Computed properties of Ag2Cu7Sn2Sb (P3m1)

The starting structure is that of Cu3Sn (Fm-3m), with 1/3 of the Sn replaced by Sb and 2/9 of the Cu replaced by Ag in one ordered arrangement.

How was it computed?
PBE: plane-wave DFT (VASP), gave the structure
SevenNet-l3i5: machine-learned potential, relaxed for itself

Computing times, on virtual CPUs of a shared server
Method | k-points | One run
PBE (VASP) | 8×8×3 | not given
r2SCAN+D3(BJ) (GPAW) | 8×8×3 | 10 min on 8 CPUs
SevenNet-l3i5 | n/a | under 1 s on 1 CPU
One run is the wall time to compute the 12-atom cell from scratch, at fixed geometry with those k-points, plus any analysis of its bands, orbitals and charges, which differs between methods.

A machine-learned potential finds that this structure, once disturbed, distorts and gains at least 41 meV per atom. The density of states is a broadened average over interpolated bands, and can be 20% or more from the value at the Fermi level itself. The k-mesh alone can make changes of about 3% in the density of states, so its trend here is hardly resolved.

What does the calculation predict?
Property | PBE | SevenNet-l3i5
Formation energy (eV/atom) | 0.093 | 0.075
Volume per atom (Å³) | 15.94 | 15.85
Density of states within 0.4 eV of E_F (states/eV per atom) | 0.24 | n/a

It has no band gap in PBE.

What is known of its stability?
At 0 K, SevenNet-l3i5 finds a vibration that is very soft or unstable. In PBE it is unstable against its elements.

Where are the atoms?
data_Ag2Cu7Sn2Sb
_symmetry_space_group_name_H-M 'P3m1'
_symmetry_Int_Tables_number 156
_cell_length_a 4.485
_cell_length_b 4.485
_cell_length_c 10.981
_cell_angle_alpha 90
_cell_angle_beta 90
_cell_angle_gamma 120
loop_
_atom_site_label
_atom_site_fract_x
_atom_site_fract_y
_atom_site_fract_z
Cu1 0.3333 0.6667 0.8258
Cu2 0 0 0.7553
Cu3 0.6667 0.3333 0.91
Cu4 0.6667 0.3333 0.4169
Cu5 0.3333 0.6667 0.5917
Cu6 0.3333 0.6667 0.0717
Cu7 0 0 0.2556
Ag1 0 0 0.5046
Ag2 0.6667 0.3333 0.1686
Sn1 0.6667 0.3333 0.669
Sn2 0.3333 0.6667 0.3335
Sb1 0 0 0.9974